Computed properties of Ge6TeSe3S2 (P1)

This crystal was built from GeTe (R3m) by replacing 83.3% of the Te by Se in an ordered pattern, then replacing 40% of the Se by S in an ordered pattern.

Structure relaxed by PBEsol in the program GPAW. Also run on that structure: the hybrid PBE0 (VASP). Relaxed separately: the machine-learned potential PET-MAD-S 1.6.

Computing times, on virtual CPUs of a shared Intel Xeon server
Method | k-points | One run
PBEsol (GPAW) | 5×5×4 | 5 min on 2 CPUs
PBE0 (VASP) | 3×3×2 | not given
PET-MAD-S 1.6 | n/a | under 1 s on 1 CPU
One run is the wall time to compute the 12-atom cell from scratch, at fixed geometry with those k-points, plus any analysis of its bands, orbitals and charges, which differs between methods.

Spin-orbit coupling is left out of the properties listed below, though the crystal holds Te. The formation energy's elemental references include the S8 molecule.

The crystal is triclinic (P1). Its primitive cell in fractional coordinates:
a, b, c = 6.805, 6.838, 6.777 Å; α, β, γ = 99.92°, 99.49°, 118.2°
Ge 0.9975 0.9871 0.9947
Ge 0.3228 0.6824 0.0037
Ge 0.6715 0.323 0.0173
Ge 0.1557 0.8167 0.5113
Ge 0.5091 0.4968 0.4795
Ge 0.8175 0.162 0.4927
Te 0.2782 0.2835 0.7592
Se 0.6166 0.9465 0.7627
Se 0.7815 0.7862 0.2636
Se 0.1207 0.4446 0.2615
S 0.9601 0.6293 0.7608
S 0.4578 0.1307 0.2559

Ge has 2 S at 2.48 to 3.18, 3 Se at 2.63 to 3.01 and 1 Te at 2.79 to 2.99 Å.

Band gap (eV): PBEsol gives 0.19, PBE0 gives 1.01
Formation energy (eV/atom): PBEsol gives −0.228, PET-MAD-S 1.6 gives −0.142
Volume per atom (Å³): PBEsol gives 21.88, PET-MAD-S 1.6 gives 24.17
Bulk modulus (GPa): PET-MAD-S 1.6 gives 23

The PBEsol gap is so narrow that the bands may be crossed or inverted.

At 0 K, PET-MAD-S 1.6 finds no imaginary vibration at the zone centre.